Orthorhombic WHfSi2O8 from first principles

This crystal was derived from SnGeSi2O8 (Imm2; itself made from SiO2 by substitution) by replacing Ge by Hf, then replacing Sn by W.

Method
The geometry is from r2SCAN (VASP, 520 eV cutoff) under symmetry constraints. Single-point runs followed with the hybrid HSE06@PBE (GPAW). Values from PBEsol (GPAW) follow a separate relaxation.

Computing times, on virtual CPUs of a shared server
Method | k-points | One run
r2SCAN (VASP) | 6×6×6 | not given
r2SCAN (GPAW) | 6×6×6 | 5.3 min on 4 CPUs
PBEsol (GPAW) | 6×6×6 | 4.2 min on 2 CPUs
TASK (GPAW) | 6×6×6 | 5.5 min on 2 CPUs
HSE06@PBE (GPAW) | 3×3×3 | 3.1 min on 2 CPUs
One run is the wall time to compute the 12-atom cell from scratch, at fixed geometry with those k-points, plus any analysis of its bands, orbitals and charges, which differs between methods.

A machine-learned potential finds that this structure, once disturbed, distorts and gains at least 9 meV per atom. The HSE06@PBE k-mesh misses a band edge, which was reached by a step of 0.14 eV along the r2SCAN bands. Spin-orbit coupling is left out of the properties listed below, though the crystal holds W.

Properties
Method | Band gap (eV) | Formation energy (eV/atom) | Volume per atom (Å³) | Harmonic-mean electron mass (m_e)
r2SCAN | 0.64 | −2.746 | 9.77 | 1.885
HSE06@PBE | 1.47 | n/a | n/a | n/a
PBEsol | 0.15 | −2.536 | 9.84 | n/a

In r2SCAN the gap is indirect; the valence edge is mainly W d; the conduction edge is mainly W d and Hf d.

Stability
At 0 K, the machine-learned potential SevenNet-0+D3(BJ) finds it unstable, with imaginary vibration at the zone centre (down to 108i cm⁻¹).

Structure
data_WHfSi2O8
_symmetry_space_group_name_H-M 'Imm2'
_symmetry_Int_Tables_number 44
_cell_length_a 6.223
_cell_length_b 6.243
_cell_length_c 6.033
_cell_angle_alpha 90
_cell_angle_beta 90
_cell_angle_gamma 90
loop_
_atom_site_label
_atom_site_fract_x
_atom_site_fract_y
_atom_site_fract_z
O1 0 0.3043 0.9645
O2 0.1869 0 0.7892
O3 0 0.3048 0.5327
O4 0.1911 0 0.225
Si1 0 0 0.9967
Si2 0.5 0 0.2457
Hf1 0 0.5 0.2299
W1 0 0 0.5049